Relaxed structures: VMoCo2Si2

Films of VMoCo2Si2 with (100) faces were cut to different thicknesses. Each has the bulk's composition, and bare surfaces. Indices refer to the conventional cell of the ordered crystal (Pmn21). The in-plane lattice was held at the bulk's, and all atoms relaxed.

The (100) surface of VMoCo2Si2 (Pmn21), 3.5 Å film, relaxed in PBEsol (VASP):
12
Lattice="5.975 0 0 0 6.8211 0 0 0 14.7642" pbc="T T F"
Si 0.162 4.183 6.142
Si 3.132 6.053 6.128
Co 2.452 3.838 6.697
Co 5.368 6.376 6.709
V 1.655 1.184 6.939
Mo 4.626 2.24 6.884
V 4.32 4.594 7.826
Mo 1.349 5.651 7.88
Co 3.523 0.427 8.067
Co 0.607 2.966 8.055
Si 5.813 0.773 8.622
Si 2.843 2.642 8.636

The (100) surface of VMoCo2Si2 (Pmn21), 5.3 Å film, relaxed in PBEsol (VASP):
18
Lattice="5.975 0 0 0 6.8211 0 0 0 16.5284" pbc="T T F"
Si 2.924 6.385 6.21
Si 0.51 3.988 6.271
Co 2.918 4.053 6.345
Co 5.128 5.904 6.538
V 1.447 1.476 6.718
Mo 4.46 2.139 6.786
Co 3.465 0.434 8.264
Si 5.752 0.445 8.264
Co 0.358 2.9 8.264
Si 2.638 2.976 8.264
V 4.59 4.683 8.264
Mo 1.512 5.472 8.264
Mo 4.46 2.139 9.743
V 1.447 1.476 9.81
Co 5.128 5.904 9.99
Co 2.918 4.053 10.184
Si 0.51 3.988 10.257
Si 2.924 6.385 10.319

The (100) surface of VMoCo2Si2 (Pmn21), 7.1 Å film, relaxed in PBEsol (VASP):
24
Lattice="5.975 0 0 0 6.8211 0 0 0 18.2925" pbc="T T F"
Si 0.181 4.199 6.32
Si 3.161 6.017 6.312
Co 2.456 3.791 6.62
Co 5.391 6.408 6.632
V 1.61 1.168 6.724
Mo 4.561 2.268 6.706
V 4.347 4.55 8.09
Mo 1.365 5.691 8.112
Co 3.621 0.423 8.209
Co 0.651 2.992 8.219
Si 5.84 0.893 8.385
Si 2.818 2.526 8.404
Si 0.135 4.304 9.908
Si 3.157 5.937 9.889
Co 2.354 3.834 10.083
Co 5.324 6.402 10.074
V 1.628 1.139 10.202
Mo 4.61 2.28 10.18
V 4.365 4.579 11.568
Mo 1.414 5.678 11.586
Co 3.519 0.381 11.672
Co 0.584 2.997 11.66
Si 5.794 0.788 11.972
Si 2.814 2.607 11.98
